Relaxed structures: GeTiO3

In GeTiO3, every Ti atom was replaced by Zr, Sn or Hf. Each began in the structure of GeTiO3, and the atoms and the lattice relaxed within its symmetry.

GeTiO3 (Pm-3m), unstable to distortion according to a learned potential, relaxed in vdW-DF-cx (VASP):
{"group": "Pm-3m", "cell": {"a": 3.85}, "sites": [["Ge", "1a", 0, 0, 0], ["O", "3c", 0, 0.5, 0.5], ["Ti", "1b", 0.5, 0.5, 0.5]]}

GeTiO3 (Pm-3m), unstable to distortion according to a learned potential, relaxed in LAK (VASP):
{"group": "Pm-3m", "cell": {"a": 3.901}, "sites": [["Ge", "1a", 0, 0, 0], ["O", "3c", 0, 0.5, 0.5], ["Ti", "1b", 0.5, 0.5, 0.5]]}

GeTiO3 (Pm-3m), unstable to distortion according to a learned potential, relaxed in PBE (CP2K):
{"group": "Pm-3m", "cell": {"a": 3.887}, "sites": [["Ge", "1a", 0, 0, 0], ["O", "3c", 0, 0.5, 0.5], ["Ti", "1b", 0.5, 0.5, 0.5]]}

GeZrO3 (Pm-3m), unstable to distortion according to a learned potential, relaxed in vdW-DF-cx (VASP):
{"group": "Pm-3m", "cell": {"a": 4.101}, "sites": [["Ge", "1a", 0, 0, 0], ["O", "3c", 0, 0.5, 0.5], ["Zr", "1b", 0.5, 0.5, 0.5]]}

GeZrO3 (Pm-3m), unstable to distortion according to a learned potential, relaxed in LAK (VASP):
{"group": "Pm-3m", "cell": {"a": 4.151}, "sites": [["Ge", "1a", 0, 0, 0], ["O", "3c", 0, 0.5, 0.5], ["Zr", "1b", 0.5, 0.5, 0.5]]}

GeZrO3 (Pm-3m), unstable to distortion according to a learned potential, relaxed in PBE (CP2K):
{"group": "Pm-3m", "cell": {"a": 4.142}, "sites": [["Ge", "1a", 0, 0, 0], ["O", "3c", 0, 0.5, 0.5], ["Zr", "1b", 0.5, 0.5, 0.5]]}

GeSnO3 (Pm-3m), unstable to distortion according to a learned potential, relaxed in PBEsol (GPAW):
{"group": "Pm-3m", "cell": {"a": 3.999}, "sites": [["Ge", "1a", 0, 0, 0], ["O", "3c", 0, 0.5, 0.5], ["Sn", "1b", 0.5, 0.5, 0.5]]}

GeSnO3 (Pm-3m), unstable to distortion according to a learned potential, relaxed in vdW-DF-cx (VASP):
{"group": "Pm-3m", "cell": {"a": 4.018}, "sites": [["Ge", "1a", 0, 0, 0], ["O", "3c", 0, 0.5, 0.5], ["Sn", "1b", 0.5, 0.5, 0.5]]}

GeSnO3 (Pm-3m), unstable to distortion according to a learned potential, relaxed in LAK (VASP):
{"group": "Pm-3m", "cell": {"a": 4.053}, "sites": [["Ge", "1a", 0, 0, 0], ["O", "3c", 0, 0.5, 0.5], ["Sn", "1b", 0.5, 0.5, 0.5]]}

GeSnO3 (Pm-3m), unstable to distortion according to a learned potential, relaxed in PBE (CP2K):
{"group": "Pm-3m", "cell": {"a": 4.076}, "sites": [["Ge", "1a", 0, 0, 0], ["O", "3c", 0, 0.5, 0.5], ["Sn", "1b", 0.5, 0.5, 0.5]]}

GeHfO3 (Pm-3m), unstable to distortion according to a learned potential, relaxed in PBEsol (GPAW):
{"group": "Pm-3m", "cell": {"a": 4.072}, "sites": [["Ge", "1a", 0, 0, 0], ["Hf", "1b", 0.5, 0.5, 0.5], ["O", "3c", 0, 0.5, 0.5]]}

GeHfO3 (Pm-3m), unstable to distortion according to a learned potential, relaxed in vdW-DF-cx (VASP):
{"group": "Pm-3m", "cell": {"a": 4.064}, "sites": [["Ge", "1a", 0, 0, 0], ["Hf", "1b", 0.5, 0.5, 0.5], ["O", "3c", 0, 0.5, 0.5]]}

GeHfO3 (Pm-3m), unstable to distortion according to a learned potential, relaxed in LAK (VASP):
{"group": "Pm-3m", "cell": {"a": 4.102}, "sites": [["Ge", "1a", 0, 0, 0], ["Hf", "1b", 0.5, 0.5, 0.5], ["O", "3c", 0, 0.5, 0.5]]}

GeHfO3 (Pm-3m), unstable to distortion according to a learned potential, relaxed in PBE (CP2K):
{"group": "Pm-3m", "cell": {"a": 4.08}, "sites": [["Ge", "1a", 0, 0, 0], ["Hf", "1b", 0.5, 0.5, 0.5], ["O", "3c", 0, 0.5, 0.5]]}

GeSnO3 (Pm-3m), held on the lattice of GeTiO3, relaxed in vdW-DF-cx (VASP):
{"group": "Pm-3m", "cell": {"a": 3.85}, "sites": [["Ge", "1a", 0, 0, 0], ["O", "3c", 0, 0.5, 0.5], ["Sn", "1b", 0.5, 0.5, 0.5]]}

GeSnO3 (Pm-3m), held on the lattice of GeTiO3, relaxed in LAK (VASP):
{"group": "Pm-3m", "cell": {"a": 3.901}, "sites": [["Ge", "1a", 0, 0, 0], ["O", "3c", 0, 0.5, 0.5], ["Sn", "1b", 0.5, 0.5, 0.5]]}

GeSnO3 (Pm-3m), held on the lattice of GeTiO3, relaxed in PBE (CP2K):
{"group": "Pm-3m", "cell": {"a": 3.887}, "sites": [["Ge", "1a", 0, 0, 0], ["O", "3c", 0, 0.5, 0.5], ["Sn", "1b", 0.5, 0.5, 0.5]]}
